Relaxed structures: CaMg2S3

In CaMg2S3, every S atom was replaced by Se or Te. Each began in the structure of CaMg2S3, and the atoms and the lattice relaxed within its symmetry.

CaMg2S3 (Immm), relaxed in r2SCAN+D4 (VASP):
{"group": "Immm", "cell": {"a": 3.762, "b": 5.422, "c": 11.324}, "sites": [["Ca", "2a", 0, 0, 0], ["Mg", "4i", 0, 0, 0.3328], ["S", "2d", 0, 0.5, 0], ["S", "4j", 0, 0.5, 0.3206]]}

CaMg2S3 (Immm), relaxed in MS-B86bl (VASP):
{"group": "Immm", "cell": {"a": 3.81, "b": 5.5, "c": 11.473}, "sites": [["Ca", "2a", 0, 0, 0], ["Mg", "4i", 0, 0, 0.3323], ["S", "2d", 0, 0.5, 0], ["S", "4j", 0, 0.5, 0.32]]}

CaMg2Se3 (Immm), relaxed in r2SCAN+D4 (VASP):
{"group": "Immm", "cell": {"a": 3.942, "b": 5.674, "c": 11.866}, "sites": [["Ca", "2a", 0, 0, 0], ["Mg", "4i", 0, 0, 0.3332], ["Se", "2d", 0, 0.5, 0], ["Se", "4j", 0, 0.5, 0.3211]]}

CaMg2Se3 (Immm), relaxed in MS-B86bl (VASP):
{"group": "Immm", "cell": {"a": 3.997, "b": 5.756, "c": 12.027}, "sites": [["Ca", "2a", 0, 0, 0], ["Mg", "4i", 0, 0, 0.3328], ["Se", "2d", 0, 0.5, 0], ["Se", "4j", 0, 0.5, 0.3203]]}

CaMg2Se3 (Immm), relaxed in HSE06 (VASP):
{"group": "Immm", "cell": {"a": 3.956, "b": 5.692, "c": 11.901}, "sites": [["Ca", "2a", 0, 0, 0], ["Mg", "4i", 0, 0, 0.333], ["Se", "2d", 0, 0.5, 0], ["Se", "4j", 0, 0.5, 0.3206]]}

CaMg2Te3 (Immm), relaxed in r2SCAN (VASP):
{"group": "Immm", "cell": {"a": 4.29, "b": 6.162, "c": 12.915}, "sites": [["Ca", "2a", 0, 0, 0], ["Mg", "4i", 0, 0, 0.3337], ["Te", "2d", 0, 0.5, 0], ["Te", "4j", 0, 0.5, 0.3215]]}

CaMg2Te3 (Immm), relaxed in MS-B86bl (VASP):
{"group": "Immm", "cell": {"a": 4.323, "b": 6.207, "c": 13.007}, "sites": [["Ca", "2a", 0, 0, 0], ["Mg", "4i", 0, 0, 0.3339], ["Te", "2d", 0, 0.5, 0], ["Te", "4j", 0, 0.5, 0.3203]]}

CaMg2Te3 (Immm), relaxed in HSE06 (VASP):
{"group": "Immm", "cell": {"a": 4.279, "b": 6.144, "c": 12.884}, "sites": [["Ca", "2a", 0, 0, 0], ["Mg", "4i", 0, 0, 0.3339], ["Te", "2d", 0, 0.5, 0], ["Te", "4j", 0, 0.5, 0.3209]]}

CaMg2Se3 (Immm), held on the lattice of CaMg2S3, relaxed in r2SCAN (VASP):
{"group": "Immm", "cell": {"a": 3.775, "b": 5.444, "c": 11.365}, "sites": [["Ca", "2a", 0, 0, 0], ["Mg", "4i", 0, 0, 0.3353], ["Se", "2d", 0, 0.5, 0], ["Se", "4j", 0, 0.5, 0.3208]]}

CaMg2Se3 (Immm), held on the lattice of CaMg2S3, relaxed in MS-B86bl (VASP):
{"group": "Immm", "cell": {"a": 3.81, "b": 5.5, "c": 11.473}, "sites": [["Ca", "2a", 0, 0, 0], ["Mg", "4i", 0, 0, 0.3353], ["Se", "2d", 0, 0.5, 0], ["Se", "4j", 0, 0.5, 0.3203]]}

CaMg2Se3 (Immm), held on the lattice of CaMg2S3, relaxed in HSE06 (VASP):
{"group": "Immm", "cell": {"a": 3.772, "b": 5.438, "c": 11.354}, "sites": [["Ca", "2a", 0, 0, 0], ["Mg", "4i", 0, 0, 0.3354], ["Se", "2d", 0, 0.5, 0], ["Se", "4j", 0, 0.5, 0.3206]]}
